Relaxed structures from a DFT study of Sn on As's site in BAs (F-43m)

They can include metastable forms and reference structures, such as a clean host or a free molecule. Learned potentials proposed many of the starting structures, and made any amorphous part.

A periodic cell (As26B27Sn, charge -1), relaxed in r2SCAN:
54
Lattice="-7.1767 0 7.1767 0 7.1767 7.1767 -7.1767 7.1767 0" pbc="T T T"
B -4.781 2.395 2.395
B -7.173 4.79 2.395
B -9.561 7.179 2.395
B -0.068 2.465 2.466
B -4.712 7.106 2.465
As -3.582 3.594 3.584
As -5.961 5.974 3.592
As -8.379 8.393 3.593
B -7.171 2.391 4.795
B -9.566 4.786 4.79
B -4.795 4.786 4.784
B -11.961 7.182 4.795
B -7.174 7.178 4.782
B -9.565 9.558 4.785
As -5.962 3.596 5.97
As -8.368 5.983 5.981
As -3.584 5.981 5.97
As -10.755 8.391 5.969
As -5.977 8.375 5.973
As -8.371 10.767 5.972
B -4.712 2.465 7.109
B -0.067 7.106 7.108
B -9.559 2.392 7.181
B -11.961 4.795 7.182
B -7.171 4.778 7.182
B -9.574 7.181 7.182
B -4.78 7.177 7.177
B -7.175 9.571 7.177
B -9.566 11.963 7.187
As -8.375 3.594 8.386
As -10.757 5.977 8.386
As -5.977 5.981 8.369
Sn -13.155 8.373 8.37
As -8.372 8.375 8.368
As -3.583 8.374 8.369
As -10.751 10.778 8.352
As -5.978 10.769 8.368
As -8.381 13.146 8.353
B -9.566 4.786 9.554
B -7.175 7.178 9.571
B -9.571 9.57 9.571
B -11.959 11.958 9.572
As -8.373 5.978 10.759
As -10.754 8.356 10.769
As -5.977 8.374 10.762
As -13.172 10.776 10.769
As -8.369 10.765 10.764
As -10.764 13.16 10.764
B -9.566 7.191 11.96
B -11.958 9.571 11.957
B -14.339 11.961 11.961
As -8.377 8.358 13.146
As -13.171 13.152 13.145
As -10.764 10.766 13.157

A periodic cell (As26B27Sn, charge +1), relaxed in r2SCAN:
54
Lattice="-7.1767 0 7.1767 0 7.1767 7.1767 -7.1767 7.1767 0" pbc="T T T"
B -2.391 2.392 0.001
B -4.784 4.784 0
B -2.39 0.009 2.393
B -4.782 2.392 2.39
B -0.075 2.472 2.446
B -7.167 4.783 2.392
B -4.709 7.096 2.45
As -3.585 3.591 3.596
As -5.965 5.971 3.61
As -8.38 8.385 3.61
B -2.385 2.392 4.772
B -4.786 4.787 4.774
B -7.173 7.178 4.78
B -4.788 9.565 4.78
As -5.98 3.6 5.975
As -8.372 5.979 5.987
As -3.592 5.984 5.992
As -10.752 8.372 5.974
As -5.981 8.372 5.989
As -8.369 10.76 5.992
B -4.707 2.47 7.051
B -0.077 7.098 7.051
B -7.176 4.783 7.178
B -2.392 4.784 7.159
B -9.57 7.175 7.178
B -4.787 7.178 7.179
B -7.175 9.566 7.18
As -8.383 3.599 8.391
As -10.754 5.967 8.393
As -5.983 5.98 8.379
Sn -13.158 8.372 8.409
As -8.373 8.368 8.379
As -3.588 8.374 8.379
As -10.769 10.762 8.399
As -5.977 10.764 8.379
As -8.369 13.159 8.398
B -9.567 4.782 9.548
B -4.794 4.783 9.569
B -7.178 7.175 9.566
B -9.57 9.558 9.569
As -8.377 5.977 10.772
As -10.757 8.358 10.787
As -5.98 8.371 10.769
As -13.173 10.772 10.787
As -8.373 10.765 10.77
As -10.764 13.155 10.77
B -7.175 4.78 11.95
B -9.576 7.176 11.95
B -4.784 7.177 11.949
B -7.176 9.566 11.949
B -9.569 11.96 11.959
As -8.385 8.372 13.151
As -10.765 10.763 13.164
As -13.159 13.143 13.152

A periodic cell (As26B27Sn, atomic moments summing to 0.7 μB), relaxed in r2SCAN:
54
Lattice="-7.1767 0 7.1767 0 7.1767 7.1767 -7.1767 7.1767 0" pbc="T T T"
B -2.387 0.006 2.389
B -4.78 2.393 2.388
B -7.169 4.786 2.389
B -0.072 2.466 2.452
B -4.711 7.099 2.452
As -3.582 3.592 3.584
As -5.962 5.971 3.597
As -8.379 8.388 3.597
B -9.566 4.784 4.781
B -4.789 4.787 4.775
B -7.173 7.177 4.777
B -9.563 9.562 4.775
As -5.971 3.599 5.966
As -8.371 5.981 5.978
As -3.586 5.982 5.977
As -10.753 8.38 5.966
As -5.979 8.373 5.976
As -8.368 10.764 5.975
B -4.713 2.464 7.071
B -0.074 7.099 7.07
B -9.562 2.392 7.175
B -11.96 4.788 7.175
B -7.174 4.781 7.175
B -2.391 4.782 7.169
B -9.571 7.177 7.176
B -4.783 7.177 7.173
B -7.175 9.568 7.174
As -8.378 3.597 8.383
As -10.755 5.972 8.383
As -5.98 5.979 8.367
Sn -13.159 8.37 8.386
As -8.371 8.37 8.368
As -3.585 8.373 8.367
As -10.763 10.766 8.372
As -5.977 10.764 8.368
As -8.374 13.153 8.372
B -9.566 4.785 9.548
B -4.789 4.782 9.567
B -7.176 7.174 9.564
B -9.57 9.562 9.565
As -8.373 5.977 10.761
As -10.756 8.357 10.772
As -5.979 8.373 10.758
As -13.172 10.77 10.771
As -8.37 10.763 10.761
As -10.763 13.157 10.76
B -9.571 7.183 11.95
B -4.785 7.179 11.954
B -11.961 9.567 11.953
B -7.172 9.566 11.955
B -14.342 11.958 11.951
As -8.38 8.366 13.142
As -13.162 13.148 13.144
As -10.764 10.764 13.155

A periodic cell (As63B64Sn, charge +1), relaxed in r2SCAN:
128
Lattice="-9.5689 0 9.5689 0 9.5689 9.5689 -9.5689 9.5689 0" pbc="T T T"
B -2.39 2.393 0.004
B -4.785 4.787 0.002
B -7.178 7.182 0.007
B -2.388 0.003 2.388
B -4.784 2.392 2.393
B -7.176 4.784 2.394
B -9.564 7.182 2.392
B -4.773 7.165 2.395
B -0.075 2.501 2.471
B -7.099 9.502 2.473
As -3.59 3.583 3.588
As -5.978 5.971 3.593
As -8.354 8.346 3.609
As -10.768 10.759 3.596
B -4.785 0.004 4.786
B -7.179 2.391 4.786
B -2.399 2.402 4.795
B -9.568 4.787 4.786
B -4.784 4.786 4.789
B -11.959 7.181 4.786
B -7.176 7.165 4.799
B -9.56 9.57 4.784
B -7.178 11.96 4.785
As -5.985 3.582 5.982
As -8.374 5.978 5.984
As -3.588 5.975 5.983
As -10.762 8.37 5.981
As -5.978 8.366 5.985
As -13.156 10.752 5.985
As -8.371 10.76 5.983
As -10.764 13.152 5.987
B -7.183 0.002 7.183
B -9.569 2.394 7.181
B -4.778 2.401 7.173
B -11.962 4.787 7.179
B -7.179 4.805 7.165
B -2.393 4.788 7.182
B -14.354 7.18 7.181
B -9.569 7.18 7.179
B -4.782 7.182 7.182
B -11.96 9.569 7.182
B -7.175 9.57 7.179
B -9.568 11.96 7.18
B -4.784 11.964 7.18
B -7.176 14.354 7.181
B -9.566 16.735 7.168
As -8.367 3.601 8.362
As -10.766 5.979 8.374
As -5.983 5.979 8.375
As -13.16 8.369 8.379
As -8.373 8.371 8.374
As -3.587 8.37 8.376
As -15.547 10.758 8.376
As -10.765 10.762 8.375
As -5.979 10.76 8.375
As -13.157 13.15 8.38
As -8.373 13.152 8.376
As -10.764 15.542 8.376
B -7.102 2.501 9.496
B -0.077 9.502 9.492
B -9.571 4.795 9.573
B -4.77 4.806 9.573
B -11.962 7.181 9.573
B -7.177 7.184 9.572
B -14.357 9.569 9.581
B -9.569 9.571 9.572
B -4.784 9.571 9.572
B -11.96 11.96 9.575
B -7.175 11.962 9.572
B -9.568 14.352 9.573
B -11.971 16.734 9.575
As -10.781 3.601 10.777
As -13.157 5.978 10.766
As -8.374 5.979 10.767
As -15.533 8.347 10.787
As -10.766 8.371 10.768
As -5.981 8.372 10.768
Sn -17.941 10.744 10.772
As -13.159 10.761 10.771
As -8.373 10.763 10.767
As -3.587 10.761 10.765
As -15.536 13.169 10.762
As -10.765 13.152 10.769
As -5.979 13.154 10.767
As -13.159 15.545 10.772
As -8.373 15.543 10.768
As -10.78 17.917 10.752
B -11.977 4.806 11.963
B -7.179 4.795 11.964
B -9.57 7.183 11.965
B -4.784 7.181 11.966
B -11.961 9.571 11.966
B -7.178 9.572 11.965
B -14.356 11.959 11.965
B -9.569 11.962 11.965
B -11.96 14.354 11.966
As -10.768 5.98 13.16
As -13.157 8.369 13.161
As -8.374 8.371 13.161
As -15.533 10.744 13.179
As -10.766 10.761 13.161
As -5.981 10.764 13.158
As -17.952 13.17 13.177
As -13.16 13.152 13.16
As -8.372 13.154 13.159
As -15.55 15.547 13.161
As -10.764 15.547 13.158
As -13.155 17.94 13.158
B -9.57 4.806 14.372
B -11.961 7.185 14.358
B -7.176 7.182 14.358
B -14.34 9.577 14.37
B -9.569 9.572 14.356
B -11.962 11.963 14.358
B -14.355 14.354 14.357
As -10.765 8.371 15.553
As -13.158 10.76 15.553
As -8.376 10.762 15.555
As -15.552 13.151 15.55
As -10.764 13.155 15.552
As -17.94 15.545 15.551
As -13.158 15.546 15.551
As -15.55 17.94 15.554
B -11.973 9.58 16.736
As -10.782 10.748 17.929
As -13.155 13.153 17.945
As -15.551 15.548 17.945
As -17.958 17.916 17.929

A periodic cell (As63B64Sn, atomic moments summing to 0.7 μB), relaxed in r2SCAN:
128
Lattice="-9.5689 0 9.5689 0 9.5689 9.5689 -9.5689 9.5689 0" pbc="T T T"
B -2.39 2.391 0.003
B -4.783 4.785 0.002
B -7.178 7.178 0.004
B -2.389 0.001 2.388
B -9.565 7.179 2.391
B -4.773 7.164 2.39
B -0.074 2.488 2.468
B -7.098 9.498 2.471
As -3.588 3.586 3.587
As -5.98 5.976 3.59
As -8.355 8.352 3.605
As -10.771 10.767 3.597
B -7.176 2.392 4.785
B -2.401 2.393 4.793
B -9.568 4.786 4.786
B -4.783 4.785 4.783
B -11.96 7.176 4.785
B -7.18 7.165 4.795
B -14.352 9.568 4.785
B -9.563 9.569 4.783
B -7.177 11.96 4.784
As -5.981 3.588 5.98
As -8.368 5.98 5.982
As -3.588 5.979 5.982
As -10.763 8.371 5.98
As -5.981 8.373 5.98
As -13.157 10.76 5.983
As -8.372 10.764 5.98
As -10.762 13.154 5.979
B -7.182 0.001 7.18
B -9.567 2.391 7.18
B -4.776 2.394 7.169
B -11.96 4.785 7.178
B -7.179 4.801 7.163
B -14.354 7.177 7.179
B -9.566 7.177 7.175
B -4.786 7.181 7.176
B -11.961 9.568 7.177
B -7.177 9.57 7.177
B -9.568 11.96 7.178
B -11.959 14.351 7.175
B -7.178 14.354 7.176
B -9.567 16.735 7.168
As -8.361 3.604 8.358
As -10.764 5.982 8.374
As -5.979 5.98 8.373
As -13.159 8.372 8.376
As -8.371 8.371 8.373
As -3.589 8.371 8.372
As -15.542 10.767 8.367
As -10.766 10.765 8.374
As -5.98 10.764 8.373
As -13.158 13.157 8.375
As -8.373 13.156 8.373
As -10.768 15.544 8.372
B -7.102 2.487 9.493
B -0.077 9.497 9.491
B -9.568 4.789 9.571
B -11.962 7.176 9.571
B -7.176 7.178 9.569
B -14.356 9.569 9.577
B -9.569 9.569 9.568
B -4.784 9.569 9.569
B -11.962 11.96 9.57
B -7.177 11.96 9.569
B -14.34 14.369 9.575
B -9.569 14.352 9.569
B -11.969 16.736 9.572
As -10.78 3.604 10.777
As -13.157 5.98 10.769
As -8.373 5.98 10.766
As -15.533 8.351 10.784
As -10.765 8.373 10.765
As -5.979 8.371 10.765
Sn -17.94 10.748 10.762
As -13.158 10.764 10.768
As -8.373 10.763 10.767
As -3.588 10.764 10.765
As -15.537 13.171 10.755
As -10.767 13.156 10.765
As -5.981 13.155 10.765
As -8.373 15.546 10.766
As -13.157 15.55 10.76
As -10.78 17.921 10.751
B -11.975 4.801 11.958
B -7.177 4.79 11.961
B -9.568 7.181 11.961
B -11.96 9.569 11.962
B -7.176 9.568 11.961
B -14.356 11.96 11.96
B -9.57 11.961 11.962
B -4.786 11.959 11.961
B -7.177 14.35 11.962
B -11.963 14.355 11.96
B -14.35 16.745 11.96
As -10.765 5.981 13.157
As -13.158 8.372 13.158
As -8.373 8.372 13.16
As -15.534 10.749 13.174
As -10.767 10.764 13.16
As -5.981 10.763 13.159
As -17.952 13.172 13.173
As -13.159 13.156 13.157
As -8.374 13.155 13.159
As -10.765 15.548 13.156
As -15.549 15.551 13.158
As -13.155 17.94 13.157
B -9.563 4.802 14.366
B -11.961 7.18 14.352
B -14.341 9.578 14.365
B -9.569 9.569 14.354
B -11.963 11.962 14.356
B -14.353 14.355 14.354
B -16.746 16.746 14.356
As -15.549 13.156 15.549
As -10.767 8.371 15.55
As -13.156 10.759 15.552
As -8.374 10.764 15.551
As -10.764 13.155 15.553
As -13.157 15.548 15.552
As -17.946 15.551 15.552
As -15.55 17.941 15.553
B -11.972 9.576 16.735
B -14.352 11.96 16.744
As -10.782 10.751 17.926
As -13.156 13.155 17.943
As -15.551 15.547 17.943
As -17.957 17.92 17.927

A periodic cell (As63B64Sn, charge -1), relaxed in r2SCAN:
128
Lattice="-9.5689 0 9.5689 0 9.5689 9.5689 -9.5689 9.5689 0" pbc="T T T"
B -2.386 2.39 0.004
B -4.785 4.785 0
B -7.179 7.183 0.004
B -2.387 0.004 2.39
B -4.783 2.393 2.393
B -7.176 4.787 2.393
B -9.566 7.183 2.39
B -0.073 2.465 2.466
B -7.104 9.496 2.466
As -3.585 3.589 3.591
As -5.978 5.982 3.591
As -8.355 8.36 3.602
As -10.776 10.782 3.602
B -4.785 0 4.785
B -7.176 2.393 4.786
B -9.57 4.785 4.785
B -4.786 4.782 4.784
B -11.961 7.178 4.784
B -7.185 7.165 4.796
B -2.392 7.176 4.783
B -9.566 9.571 4.781
B -11.972 11.951 4.796
B -7.179 11.958 4.781
As -5.979 3.588 5.983
As -8.371 5.98 5.98
As -3.589 5.979 5.981
As -10.762 8.375 5.979
As -5.977 8.37 5.978
As -13.157 10.766 5.981
As -8.373 10.764 5.982
As -10.767 13.16 5.977
B -7.18 0.003 7.183
B -9.566 2.39 7.183
B -11.961 4.784 7.178
B -7.185 4.796 7.165
B -14.355 7.178 7.178
B -9.57 7.176 7.177
B -4.786 7.177 7.179
B -11.962 9.568 7.177
B -7.174 9.566 7.175
B -14.342 11.951 7.166
B -9.571 11.963 7.176
B -4.784 11.963 7.178
B -11.96 14.35 7.178
B -7.176 14.354 7.178
As -8.354 3.602 8.36
As -10.762 5.977 8.376
As -5.977 5.976 8.372
As -13.16 8.375 8.377
As -8.371 8.372 8.372
As -3.585 8.369 8.37
As -15.537 10.782 8.362
As -10.766 10.766 8.373
As -5.98 10.763 8.373
As -13.161 13.159 8.371
As -8.375 13.158 8.373
As -10.769 15.552 8.369
B -7.104 2.465 9.497
B -0.072 9.498 9.497
B -9.566 4.779 9.572
B -11.962 7.176 9.568
B -7.175 7.174 9.567
B -14.359 9.571 9.573
B -9.57 9.568 9.568
B -4.782 9.566 9.567
B -11.963 11.963 9.568
B -7.176 11.961 9.568
B -14.342 14.364 9.582
B -9.572 14.357 9.567
B -11.972 16.735 9.579
As -15.538 13.168 10.749
As -10.777 17.93 10.748
As -10.778 3.602 10.784
As -13.157 5.98 10.767
As -8.373 5.98 10.765
As -15.536 8.36 10.784
As -10.766 8.372 10.767
As -5.98 8.372 10.764
Sn -17.941 10.764 10.767
As -13.157 10.765 10.765
As -8.373 10.765 10.765
As -3.588 10.765 10.764
As -10.765 13.158 10.764
As -5.981 13.156 10.767
As -13.156 15.55 10.765
As -8.374 15.55 10.764
B -11.973 4.796 11.954
B -7.179 4.781 11.959
B -14.342 7.165 11.953
B -9.571 7.174 11.963
B -11.964 9.568 11.963
B -7.177 9.568 11.961
B -14.358 11.959 11.96
B -9.57 11.961 11.962
B -11.961 14.354 11.963
B -14.352 16.746 11.963
As -10.766 5.976 13.161
As -13.16 8.37 13.16
As -8.375 8.372 13.157
As -15.537 10.747 13.17
As -10.765 10.763 13.158
As -5.981 10.766 13.157
As -17.957 13.168 13.169
As -13.159 13.155 13.156
As -8.372 13.157 13.156
As -15.552 15.548 13.155
As -10.761 15.553 13.154
As -13.154 17.946 13.154
B -7.176 7.178 14.355
B -14.341 9.579 14.365
B -9.571 9.567 14.357
B -11.961 11.962 14.354
B -19.126 14.364 14.365
B -14.355 14.353 14.354
As -15.552 13.154 15.548
As -13.157 15.55 15.549
As -10.768 8.368 15.552
As -13.156 10.765 15.551
As -8.373 10.765 15.551
As -10.762 13.155 15.553
As -17.942 15.549 15.55
As -15.552 17.945 15.553
B -11.973 9.578 16.734
B -19.128 16.735 16.735
As -10.779 10.747 17.929
As -13.154 13.154 17.946
As -15.552 15.553 17.946
As -17.959 17.929 17.93

A periodic cell (As26B27Sn, charge +1), relaxed in HSE06:
54
Lattice="-7.1767 0 7.1767 0 7.1767 7.1767 -7.1767 7.1767 0" pbc="T T T"
B -2.391 2.394 0.003
B -4.784 4.783 0.003
B -2.392 0.011 2.393
B -4.782 2.393 2.391
B -0.073 2.47 2.45
B -7.164 4.782 2.395
B -4.711 7.097 2.449
As -3.584 3.59 3.593
As -5.964 5.972 3.612
As -8.381 8.385 3.611
B -2.385 2.393 4.772
B -9.568 4.783 4.784
B -4.783 4.787 4.773
B -7.172 7.179 4.783
B -4.789 9.565 4.783
As -5.981 3.603 5.973
As -8.373 5.98 5.985
As -3.594 5.985 5.992
As -10.751 8.369 5.973
As -5.98 8.371 5.989
As -8.367 10.758 5.992
B -4.705 2.472 7.04
B -0.079 7.095 7.04
B -7.178 4.784 7.179
B -2.392 4.784 7.154
B -9.569 7.174 7.18
B -4.787 7.178 7.183
B -7.174 9.565 7.182
As -8.384 3.599 8.393
As -10.755 5.969 8.391
As -5.986 5.98 8.378
Sn -13.157 8.371 8.419
As -8.372 8.369 8.377
As -3.588 8.376 8.377
As -10.771 10.759 8.405
As -5.976 10.763 8.378
As -8.366 13.161 8.405
B -9.57 4.784 9.549
B -4.796 4.785 9.571
B -7.179 7.174 9.567
B -9.569 9.555 9.571
As -8.376 5.976 10.77
As -10.758 8.358 10.788
As -5.981 8.372 10.765
As -13.173 10.773 10.788
As -8.374 10.766 10.768
As -10.763 13.154 10.769
B -9.576 7.173 11.948
B -4.786 7.178 11.946
B -7.176 9.566 11.947
B -7.177 4.78 11.95
As -8.387 8.374 13.149
As -13.155 13.141 13.149
As -10.766 10.764 13.162

A periodic cell (As26B27Sn, net moment 1 μB), relaxed in HSE06:
54
Lattice="-7.1767 0 7.1767 0 7.1767 7.1767 -7.1767 7.1767 0" pbc="T T T"
B -2.389 0.007 2.39
B -7.166 4.785 2.391
B -0.069 2.468 2.453
B -4.711 7.101 2.452
As -3.585 3.59 3.582
As -5.961 5.972 3.597
As -8.379 8.388 3.596
B -2.386 2.388 4.774
B -9.567 4.784 4.783
B -4.788 4.786 4.775
B -7.172 7.178 4.778
As -5.974 3.6 5.962
As -8.37 5.98 5.976
As -3.591 5.983 5.976
As -10.751 8.377 5.962
As -5.978 8.372 5.976
As -8.368 10.76 5.978
B -4.709 2.467 7.063
B -0.07 7.101 7.063
B -9.563 2.392 7.177
B -11.959 4.787 7.177
B -7.175 4.78 7.177
B -2.39 4.785 7.164
B -9.571 7.175 7.177
B -4.783 7.177 7.178
B -7.173 9.566 7.177
As -8.38 3.597 8.384
As -10.754 5.97 8.384
As -5.982 5.98 8.367
Sn -13.154 8.373 8.399
As -8.372 8.37 8.366
As -3.586 8.375 8.367
As -10.76 10.767 8.376
As -5.976 10.765 8.366
As -8.371 13.155 8.377
B -9.568 4.783 9.55
B -4.791 4.782 9.566
B -7.176 7.176 9.565
B -9.57 9.559 9.568
B -4.782 9.569 9.565
As -8.374 5.978 10.757
As -10.754 8.356 10.775
As -5.978 8.372 10.758
As -13.172 10.775 10.775
As -8.372 10.766 10.758
As -10.763 13.154 10.758
B -7.172 4.781 11.952
B -9.57 7.179 11.951
B -4.783 7.177 11.953
B -11.962 9.566 11.955
B -7.174 9.567 11.951
As -8.383 8.368 13.138
As -13.161 13.143 13.138
As -10.764 10.763 13.153

A periodic cell (As26B27Sn, charge -1), relaxed in HSE06:
54
Lattice="-7.1767 0 7.1767 0 7.1767 7.1767 -7.1767 7.1767 0" pbc="T T T"
B -4.781 2.395 2.395
B -7.173 4.79 2.395
B -9.561 7.179 2.395
B -0.068 2.465 2.466
B -4.712 7.106 2.465
As -3.582 3.594 3.584
As -5.961 5.974 3.592
As -8.379 8.393 3.593
B -7.171 2.391 4.795
B -9.566 4.786 4.79
B -4.795 4.786 4.784
B -11.961 7.182 4.795
B -7.174 7.178 4.782
B -9.565 9.558 4.785
As -5.962 3.596 5.97
As -8.368 5.983 5.981
As -3.584 5.981 5.97
As -10.755 8.391 5.969
As -5.977 8.375 5.973
As -8.371 10.767 5.972
B -4.712 2.465 7.109
B -0.067 7.106 7.108
B -9.559 2.392 7.181
B -11.961 4.795 7.182
B -7.171 4.778 7.182
B -9.574 7.181 7.182
B -4.78 7.177 7.177
B -7.175 9.571 7.177
B -9.566 11.963 7.187
As -8.375 3.594 8.386
As -10.757 5.977 8.386
As -5.977 5.981 8.369
Sn -13.155 8.373 8.37
As -8.372 8.375 8.368
As -3.583 8.374 8.369
As -10.751 10.778 8.352
As -5.978 10.769 8.368
As -8.381 13.146 8.353
B -9.566 4.786 9.554
B -7.175 7.178 9.571
B -9.571 9.57 9.571
B -11.959 11.958 9.572
As -8.373 5.978 10.759
As -10.754 8.356 10.769
As -5.977 8.374 10.762
As -13.172 10.776 10.769
As -8.369 10.765 10.764
As -10.764 13.16 10.764
B -9.566 7.191 11.96
B -11.958 9.571 11.957
B -14.339 11.961 11.961
As -8.377 8.358 13.146
As -13.171 13.152 13.145
As -10.764 10.766 13.157

A periodic cell (As26B27Sn, charge +1), relaxed in DD-RSH-CAM:
54
Lattice="-7.1767 0 7.1767 0 7.1767 7.1767 -7.1767 7.1767 0" pbc="T T T"
B -2.391 2.393 0.003
B -4.784 4.783 0.003
B -2.392 0.011 2.394
B -4.782 2.393 2.391
B -7.164 4.783 2.395
B -0.075 2.472 2.451
B -4.709 7.095 2.45
As -3.584 3.59 3.593
As -5.964 5.973 3.612
As -8.381 8.385 3.611
B -2.385 2.393 4.772
B -9.568 4.783 4.784
B -4.784 4.788 4.773
B -7.172 7.179 4.782
B -4.789 9.565 4.782
As -5.981 3.603 5.973
As -8.372 5.98 5.986
As -3.594 5.985 5.992
As -10.75 8.369 5.973
As -5.98 8.371 5.99
As -8.367 10.758 5.992
B -4.702 2.475 7.04
B -0.082 7.092 7.04
B -7.178 4.784 7.179
B -2.392 4.784 7.155
B -9.569 7.175 7.18
B -4.787 7.178 7.183
B -7.174 9.565 7.182
As -8.383 3.599 8.393
As -10.755 5.969 8.391
As -5.985 5.98 8.378
Sn -13.157 8.371 8.414
As -8.372 8.369 8.378
As -3.588 8.376 8.377
As -10.77 10.76 8.405
As -5.977 10.763 8.378
As -8.367 13.16 8.405
B -9.57 4.784 9.548
B -4.796 4.785 9.571
B -7.179 7.175 9.568
B -9.569 9.555 9.571
As -8.376 5.976 10.77
As -10.758 8.358 10.788
As -5.981 8.372 10.766
As -13.173 10.772 10.788
As -8.373 10.766 10.768
As -10.764 13.154 10.769
B -9.576 7.174 11.949
B -4.785 7.178 11.947
B -7.176 9.566 11.948
B -7.176 4.779 11.95
As -8.388 8.374 13.149
As -13.155 13.141 13.149
As -10.766 10.764 13.162

A periodic cell (As26B27Sn, net moment 1 μB), relaxed in DD-RSH-CAM:
54
Lattice="-7.1767 0 7.1767 0 7.1767 7.1767 -7.1767 7.1767 0" pbc="T T T"
B -2.388 0.007 2.39
B -4.782 2.392 2.389
B -7.166 4.785 2.391
B -0.071 2.47 2.455
B -4.709 7.099 2.454
As -3.585 3.59 3.582
As -5.961 5.972 3.596
As -8.379 8.388 3.596
B -2.386 2.387 4.774
B -9.567 4.784 4.783
B -4.789 4.786 4.775
B -7.172 7.178 4.778
As -5.973 3.6 5.962
As -8.369 5.98 5.976
As -3.591 5.983 5.976
As -10.751 8.377 5.962
As -5.978 8.372 5.976
As -8.368 10.76 5.978
B -4.707 2.469 7.063
B -0.073 7.099 7.062
B -9.563 2.392 7.177
B -11.959 4.788 7.177
B -7.174 4.78 7.177
B -2.39 4.785 7.164
B -9.571 7.175 7.177
B -4.783 7.177 7.178
B -7.173 9.566 7.177
As -8.38 3.597 8.383
As -10.755 5.97 8.384
As -5.981 5.98 8.367
Sn -13.154 8.373 8.395
As -8.372 8.37 8.367
As -3.586 8.375 8.368
As -10.76 10.767 8.376
As -5.976 10.765 8.367
As -8.371 13.154 8.376
B -9.568 4.783 9.549
B -4.791 4.782 9.566
B -7.176 7.176 9.566
B -9.57 9.56 9.568
As -8.374 5.977 10.757
As -10.755 8.356 10.774
As -5.978 8.372 10.758
As -13.172 10.774 10.774
As -8.372 10.766 10.758
As -10.763 13.155 10.758
B -7.171 4.781 11.952
B -9.571 7.18 11.951
B -4.783 7.177 11.953
B -11.962 9.566 11.954
B -7.174 9.567 11.952
As -8.383 8.368 13.138
As -13.161 13.143 13.138
As -10.764 10.763 13.153

A periodic cell (As26B27Sn, charge -1), relaxed in DD-RSH-CAM:
54
Lattice="-7.1767 0 7.1767 0 7.1767 7.1767 -7.1767 7.1767 0" pbc="T T T"
B -4.781 2.395 2.395
B -7.173 4.79 2.395
B -9.561 7.179 2.395
B -0.068 2.465 2.466
B -4.712 7.106 2.465
As -3.582 3.594 3.584
As -5.961 5.974 3.592
As -8.379 8.393 3.593
B -7.171 2.391 4.795
B -9.566 4.786 4.79
B -4.795 4.786 4.784
B -11.961 7.182 4.795
B -7.174 7.178 4.782
B -9.565 9.558 4.785
As -5.962 3.596 5.97
As -8.368 5.983 5.981
As -3.584 5.981 5.97
As -10.755 8.391 5.969
As -5.977 8.375 5.973
As -8.371 10.767 5.972
B -4.712 2.465 7.109
B -0.067 7.106 7.108
B -9.559 2.392 7.181
B -11.961 4.795 7.182
B -7.171 4.778 7.182
B -9.574 7.181 7.182
B -4.78 7.177 7.177
B -7.175 9.571 7.177
B -9.566 11.963 7.187
As -8.375 3.594 8.386
As -10.757 5.977 8.386
As -5.977 5.981 8.369
Sn -13.155 8.373 8.37
As -8.372 8.375 8.368
As -3.583 8.374 8.369
As -10.751 10.778 8.352
As -5.978 10.769 8.368
As -8.381 13.146 8.353
B -9.566 4.786 9.554
B -7.175 7.178 9.571
B -9.571 9.57 9.571
B -11.959 11.958 9.572
As -8.373 5.978 10.759
As -10.754 8.356 10.769
As -5.977 8.374 10.762
As -13.172 10.776 10.769
As -8.369 10.765 10.764
As -10.764 13.16 10.764
B -9.566 7.191 11.96
B -11.958 9.571 11.957
B -14.339 11.961 11.961
As -8.377 8.358 13.146
As -13.171 13.152 13.145
As -10.764 10.766 13.157
